Crystal record: Ba2Fe2O7 (Fd-3m)

This crystal was modelled from Ca2Ru2O7 (Fd-3m) by replacing Ca by Ba, then replacing Ru by Fe.

How was it computed?
Structure relaxed by r2SCAN in the program VASP. Relaxed separately: PBEsol (VASP) and the machine-learned potential PET-OMat-S.

Computing times, on virtual CPUs of a shared AMD EPYC server
Method | k-points | One run
r2SCAN (VASP) | 5×5×5 | not given
PBEsol (VASP) | 5×5×5 | not given
PET-OMat-S | n/a | under 1 s on 1 CPU
PBEsol+DMFT (w2dynamics) | 6×6×6 | 12 min on 8 CPUs
One run is the wall time to compute the 22-atom cell from scratch, at fixed geometry with those k-points, plus any analysis of its bands, orbitals and charges, which differs between methods. DMFT's k-points and times are for primitive cells, which can have fewer atoms, and one run covers its bands and all the iterations of its loop.

A machine-learned potential finds that this structure, once disturbed, distorts and gains at least 109 meV per atom. r2SCAN tends to overstate a metal's moments. r2SCAN often misses the gap of magnetic compounds like this one. The density of states is a broadened average over interpolated bands, and can be 20% or more from the value at the Fermi level itself. The spins were started parallel, and another order may lie lower.

Where are the atoms?
The crystal is cubic, Fd-3m (No. 227, origin choice 1), with a = 10.512 Å. Its sites are O 8a (0, 0, 0), 48f (0, 0, 0.3176); Ba 16c (0.1250, 0.1250, 0.1250); Fe 16d (0.1250, 0.1250, 0.6250).

What does the calculation predict?
Property | Method and value
Formation energy (eV/atom) | r2SCAN gives −1.638, PBEsol gives −1.565
Spin moment per atom (μB) | r2SCAN gives 0.60, PBEsol gives 0.52
Volume per atom (Å³) | r2SCAN gives 13.20, PBEsol gives 12.81, PET-OMat-S gives 14.68
Density of states within 0.4 eV of E_F (states/eV per atom) | r2SCAN gives 0.51, PBEsol gives 0.54

It has no band gap in r2SCAN, and the states at the Fermi level are mainly O p. The hybrid HSE06 in the program VASP has no result, as it failed a test of convergence. Dynamical mean-field theory (PBEsol+DMFT in w2dynamics; U = 7.2 eV and J = 0.82 eV on Fe d; a static U of 8 eV on O p) describes the paramagnet at 600 K. Such results depend on U and J, and some true Mott insulators stay metals. The paramagnet is a bad metal, in which d electrons of Fe scatter too strongly to form quasiparticles, so it has no mass enhancement. It has unscreened d moments of up to 3.1 μB.

What is known of its stability?
At 0 K, PET-OMat-S finds it unstable, with imaginary vibration at the zone centre (down to 284i cm⁻¹).